Tetragonal Sr2Pt2GaGe from first principles

This crystal was built from Sr2Ir2GaGe (P4mm) by replacing Ir by Pt.

Our DFT code relaxed the cell in PBEsol, with our DFT code's soft PAW datasets, plane waves to 420 eV, Gaussian smearing of 0.1 eV. A copy was also relaxed with the hybrid HSE06 (our DFT code), the machine-learned potential SevenNet-l3i5 and r2SCAN (VASP).

Computing times, on virtual CPUs of a shared AMD EPYC server
Method | k-points | One run
PBEsol (our DFT code) | 9×9×5 | 34 s on 1 CPU
r2SCAN (VASP) | 9×9×5 | not given
r2SCAN-L (VASP) | 9×9×5 | not given
HSE06 (our DFT code) | 7×7×4 | 52 s on 4 CPUs
SevenNet-l3i5 | n/a | under 1 s on 1 CPU
One run is the wall time to compute the 6-atom cell from scratch, at fixed geometry with those k-points, plus any analysis of its bands, orbitals and charges, which differs between methods.

A machine-learned potential finds that this structure, once disturbed, distorts and gains at least 19 meV per atom. HSE06 tends to make a metal's bands too wide and its moments too large, so a GGA is often nearer to measurement. The density of states is a broadened average over interpolated bands, and can be 20% or more from the value at the Fermi level itself.

The crystal is tetragonal (P4mm). Its primitive cell in extended XYZ format, in Å:
6
Lattice="4.4361 0 0 0 4.4361 0 0 0 7.1347" pbc="T T T"
Ga 0 0 3.562
Ge 2.218 2.218 6.142
Sr 0 0 7.134
Sr 2.218 2.218 2.568
Pt 2.218 0 4.877
Pt 0 2.218 4.877

Property | Method and value
Formation energy (eV/atom) | PBEsol gives −0.705, HSE06 gives −0.762, SevenNet-l3i5 gives −0.774, r2SCAN gives −0.766
Volume per atom (Å³) | PBEsol gives 23.40, HSE06 gives 24.45, SevenNet-l3i5 gives 25.84, r2SCAN gives 24.08
Bulk modulus (GPa) | PBEsol gives 45, SevenNet-l3i5 gives 36
Density of states at E_F (states/eV per atom) | PBEsol gives 0.69, HSE06 gives 0.57, r2SCAN gives 0.64
Shear modulus (GPa) | PBEsol gives 18, SevenNet-l3i5 gives 13
Debye temperature from elasticity (K) | PBEsol gives 173, SevenNet-l3i5 gives 146
Highest phonon at Γ (cm⁻¹) | PBEsol gives 182, HSE06 gives 175, SevenNet-l3i5 gives 185, r2SCAN gives 174

It has no band gap in PBEsol. It has none in HSE06 either.

At 0 K, PBEsol finds no imaginary vibration at the zone centre, though local-orbital optB88-vdW in the program CP2K finds a vibration that is very soft or unstable.